Crystal record: AgGaSO (I212121)

This crystal was derived from AgAlS2 (I-42d) by replacing 50% of the S by O in an ordered pattern, then replacing Al by Ga.

How was it computed?
We optimised the atoms and lattice with plane-wave PBEsol in VASP, keeping the symmetry. We then ran r2SCAN (VASP) on the result. For comparison we relaxed it with the hybrid B3PW91 (VASP) and the machine-learned potential MACE-MPA-0.

Computing times, on virtual CPUs of a shared Intel Xeon server
Method | k-points | One run
PBEsol (VASP) | 10×10×10 | 2 min on 6 CPUs
r2SCAN (VASP) | 10×10×10 | 5 min on 8 CPUs
B3PW91 (VASP) | 3×3×3 | 3 min on 16 CPUs
MACE-MPA-0 | n/a | under 1 s on 1 CPU
One run is the wall time to compute the 8-atom cell from scratch, at fixed geometry with those k-points, plus any analysis of its bands, orbitals and charges, which differs between methods. Semilocal runs correct the energies, forces and stresses of B3PW91 (VASP) for a coarse k-mesh, and a single run's time leaves them out.

The B3PW91 k-mesh misses a band edge, which was reached by a step of 0.35 eV along the PBEsol bands. The formation energy's elemental references include the S8 molecule. B3PW91 is Becke's global hybrid of three parameters, with PW91 correlation.

Where are the atoms?
data_AgGaSO
_symmetry_space_group_name_H-M 'I212121'
_symmetry_Int_Tables_number 24
_cell_length_a 5.06
_cell_length_b 5.823
_cell_length_c 9.08
_cell_angle_alpha 90
_cell_angle_beta 90
_cell_angle_gamma 90
loop_
_atom_site_label
_atom_site_fract_x
_atom_site_fract_y
_atom_site_fract_z
Ga1 0 0.25 0.1093
S1 0.7653 0 0.25
O1 0.25 0.0931 0
Ag1 0 0.25 0.5836

Ga has 2 O at 1.85 and 2 S at 2.27 Å; Ag has 2 O at 2.48 and 2 S at 2.49 Å.

What is known of its stability?
At 0 K, MACE-MPA-0 finds it unstable, with imaginary vibration at the zone centre (down to 33i cm⁻¹).

What does the calculation predict?
Band gap (eV): PBEsol gives 0.00, B3PW91 gives 1.56, r2SCAN gives 0.40
Formation energy (eV/atom): PBEsol gives −0.850
Volume per atom (Å³): PBEsol gives 16.72, B3PW91 gives 17.60, MACE-MPA-0 gives 17.92
Harmonic-mean electron mass (m_e): r2SCAN gives 0.188
Harmonic-mean hole mass (m_e): r2SCAN gives 0.58

It has no band gap in PBEsol.